Relaxed structures: Y2Ni4Ge3Si

In Y2Ni4Ge3Si, one Ni atom in 16 (site 2 of 3) was replaced by Pt or Au. All runs used one cell of 40 atoms, in which the atoms and the lattice relaxed.

Y2Ni4Ge3Si (P-4m2), relaxed in r2SCAN:
{"group": "P-4m2", "cell": {"a": 4.005, "c": 9.635}, "sites": [["Ge", "1c", 0.5, 0.5, 0.5], ["Ge", "2g", 0, 0.5, 0.8676], ["Ni", "1a", 0, 0, 0], ["Ni", "1b", 0.5, 0.5, 0], ["Ni", "2g", 0, 0.5, 0.6227], ["Si", "1d", 0, 0, 0.5], ["Y", "2g", 0, 0.5, 0.2521]]}

Y2Ni4Ge3Si (P-4m2), relaxed in PBEsol:
{"group": "P-4m2", "cell": {"a": 3.982, "c": 9.581}, "sites": [["Ge", "1c", 0.5, 0.5, 0.5], ["Ge", "2g", 0, 0.5, 0.8672], ["Ni", "1a", 0, 0, 0], ["Ni", "1b", 0.5, 0.5, 0], ["Ni", "2g", 0, 0.5, 0.6233], ["Si", "1d", 0, 0, 0.5], ["Y", "2g", 0, 0.5, 0.2519]]}

Pt substituting for Ni (site 2 of 3) in Y2Ni4Ge3Si (P-4m2), 1 in 16, relaxed in r2SCAN:
{"group": "I-4m2", "cell": {"a": 8.032, "c": 19.335}, "sites": [["Ge", "2c", 0, 0.5, 0.25], ["Ge", "2d", 0, 0.5, 0.75], ["Ge", "4e", 0, 0, 0.2499], ["Ge", "8i", 0, 0.2501, 0.566], ["Ge", "8i", 0, 0.2616, 0.0691], ["Ni", "2b", 0, 0, 0.5], ["Ni", "4f", 0, 0.5, 0.5007], ["Ni", "8g", 0.2487, 0.2487, 0], ["Ni", "8i", 0, 0.2501, 0.1898], ["Ni", "8i", 0, 0.2502, 0.6887], ["Pt", "2a", 0, 0, 0], ["Si", "8h", 0.2494, 0.2506, 0.75], ["Y", "8i", 0, 0.2461, 0.3731], ["Y", "8i", 0, 0.2507, 0.8732]]}

Pt substituting for Ni (site 2 of 3) in Y2Ni4Ge3Si (P-4m2), 1 in 16, relaxed in PBEsol:
{"group": "I-4m2", "cell": {"a": 7.987, "c": 19.222}, "sites": [["Ge", "2c", 0, 0.5, 0.25], ["Ge", "2d", 0, 0.5, 0.75], ["Ge", "4e", 0, 0, 0.2501], ["Ge", "8i", 0, 0.2499, 0.5661], ["Ge", "8i", 0, 0.262, 0.0694], ["Ni", "2b", 0, 0, 0.5], ["Ni", "4f", 0, 0.5, 0.5009], ["Ni", "8g", 0.2484, 0.2484, 0], ["Ni", "8i", 0, 0.2499, 0.1896], ["Ni", "8i", 0, 0.2503, 0.6883], ["Pt", "2a", 0, 0, 0], ["Si", "8h", 0.2493, 0.2507, 0.75], ["Y", "8i", 0, 0.2461, 0.3732], ["Y", "8i", 0, 0.2506, 0.8733]]}

Au substituting for Ni (site 2 of 3) in Y2Ni4Ge3Si (P-4m2), 1 in 16, relaxed in r2SCAN:
{"group": "I-4m2", "cell": {"a": 8.05, "c": 19.337}, "sites": [["Au", "2a", 0, 0, 0], ["Ge", "2c", 0, 0.5, 0.25], ["Ge", "2d", 0, 0.5, 0.75], ["Ge", "4e", 0, 0, 0.2501], ["Ge", "8i", 0, 0.25, 0.566], ["Ge", "8i", 0, 0.2668, 0.0705], ["Ni", "2b", 0, 0, 0.5], ["Ni", "4f", 0, 0.5, 0.5012], ["Ni", "8g", 0.25, 0.25, 0], ["Ni", "8i", 0, 0.25, 0.1906], ["Ni", "8i", 0, 0.2505, 0.6889], ["Si", "8h", 0.249, 0.251, 0.75], ["Y", "8i", 0, 0.2451, 0.3729], ["Y", "8i", 0, 0.2516, 0.8727]]}

Au substituting for Ni (site 2 of 3) in Y2Ni4Ge3Si (P-4m2), 1 in 16, relaxed in PBEsol:
{"group": "I-4m2", "cell": {"a": 8.004, "c": 19.221}, "sites": [["Au", "2a", 0, 0, 0], ["Ge", "2c", 0, 0.5, 0.25], ["Ge", "2d", 0, 0.5, 0.75], ["Ge", "4e", 0, 0, 0.2502], ["Ge", "8i", 0, 0.2497, 0.5662], ["Ge", "8i", 0, 0.2671, 0.0706], ["Ni", "2b", 0, 0, 0.5], ["Ni", "4f", 0, 0.5, 0.5016], ["Ni", "8g", 0.2496, 0.2496, 0], ["Ni", "8i", 0, 0.2499, 0.1903], ["Ni", "8i", 0, 0.2505, 0.6885], ["Si", "8h", 0.249, 0.251, 0.75], ["Y", "8i", 0, 0.2451, 0.373], ["Y", "8i", 0, 0.2516, 0.8727]]}
